Computed properties of Ti6CdSn (Pmm2)

This crystal was modelled from Ti3In (Pmmn) by making a 1 + 1 superlattice of In and Sn (010) planes ({11-20} on the underlying hexagonal axes), then replacing In by Cd.

How was it computed?
We optimised the atoms and lattice with plane-wave r2SCAN in VASP, keeping the symmetry. We then ran the hybrid HSE06 (VASP) on the result. For comparison we relaxed it with PBEsol (VASP) and the machine-learned potential PET-OMAD-S.

Computing times, on virtual CPUs of a shared Intel Xeon server
Method | k-points | One run
r2SCAN (VASP) | 8×7×7 | not given
r2SCAN (GPAW) | 8×7×7 | 4.2 min on 8 CPUs
PBEsol (VASP) | 8×7×7 | not given
OFR2 (VASP) | 8×7×7 | not given
MS2 (VASP) | 8×7×7 | not given
HSE06 (VASP) | 6×6×6 | not given
PET-OMAD-S | n/a | under 1 s on 1 CPU
One run is the wall time to compute the 8-atom cell from scratch, at fixed geometry with those k-points, plus any analysis of its bands, orbitals and charges, which differs between methods. HSE06 (VASP) takes its exact exchange from every second k-point along each axis.

HSE06 tends to make a metal's bands too wide and its moments too large, so a GGA is often nearer to measurement. The density of states is a broadened average over interpolated bands, and can be 20% or more from the value at the Fermi level itself.

Where are the atoms?
The crystal is orthorhombic (Pmm2). Its primitive cell in POSCAR format:
Ti6CdSn
1.0
0 -4.7831 0
-5.2535 0 0
0 0 -5.6857
Ti Sn Cd
6 1 1
Direct
0.5 0.8483 0.5
0 0.1489 0
0.5 0.358 0.7486
0 0.6428 0.7526
0.5 0.358 0.2514
0 0.6428 0.2474
0.5 0.846 0
0 0.1554 0.5

What is known of its stability?
At 0 K, PET-OMAD-S finds no imaginary vibration in a supercell of 64 atoms.

What does the calculation predict?
Property | r2SCAN | HSE06 | PBEsol | PET-OMAD-S
Formation energy (eV/atom) | −0.159 | n/a | −0.174 | −0.172
Volume per atom (Å³) | 17.86 | n/a | 17.31 | 17.31
Bulk modulus (GPa) | n/a | n/a | n/a | 111
Density of states at E_F (states/eV per atom) | 0.84 | 0.46 | 0.97 | n/a

It has no band gap in r2SCAN, and the states at the Fermi level are mainly Ti d. It has none in HSE06 either.